Tetragonal LiBGeSe4 from first principles

LiBGeSe4 was built from LiBGeO4 (I-4) by replacing O by Se.

Method
PBEsol: plane-wave DFT (VASP), gave the structure
HSE06@PBE: hybrid DFT (GPAW), at the PBEsol geometry
PET-OMat-S+D3(BJ): machine-learned potential, relaxed for itself

Computing times, on virtual CPUs of a shared Intel Xeon server
Method | k-points | One run
PBEsol (VASP) | 7×7×7 | not given
r2SCAN+D3(BJ) (VASP) | 7×7×7 | not given
HSE06@PBE (GPAW) | 4×4×4 | 3.6 min on 2 CPUs
PET-OMat-S+D3(BJ) | n/a | under 1 s on 1 CPU
One run is the wall time to compute the 7-atom cell from scratch, at fixed geometry with those k-points, plus any analysis of its bands, orbitals and charges, which differs between methods.

For the thermal conductivity, force constants were fitted to randomly displaced supercells, with k-meshes of their own, for the phonons' Boltzmann equation with three-phonon, four-phonon and isotope scattering. The crystal is perfect, ordered and at its 0 K volume, and conduction by electrons is left out. With PBEsol, half of 51 measured crystals came within a fifth and nine in ten within a factor of 1.7, not counting the softest and most anharmonic, for which no value is given. A learned potential lacks long-range dipole forces, and is typically 10 to 25% from DFT.

Structure
The crystal is tetragonal (I-4). Its primitive cell in extended XYZ format, in Å:
7
Lattice="-2.9074 2.9074 4.58 2.9074 -2.9074 4.58 2.9074 2.9074 -4.58" pbc="T T T"
Li 0 0 4.58
B 2.907 0 2.29
Se 1.551 1.228 1.344
Se 1.356 1.68 5.924
Se 1.68 -1.356 3.236
Se 1.228 4.263 -1.344
Ge 0 0 0

Properties
Property | Method and value
Band gap (eV) | PBEsol gives 1.76, HSE06@PBE gives 2.57
Formation energy (eV/atom) | PBEsol gives −0.429
Volume per atom (Å³) | PBEsol gives 22.12, PET-OMat-S+D3(BJ) gives 21.93
Mean lattice thermal conductivity at 300 K (W/(m K)) | PBEsol gives 4.69, PET-OMat-S+D3(BJ) gives 4.49

In PBEsol the gap is indirect; the valence edge is mainly Se p; the conduction edge is mainly Se p and Ge s.

Stability
At 0 K, PBEsol finds no imaginary vibration at the zone centre.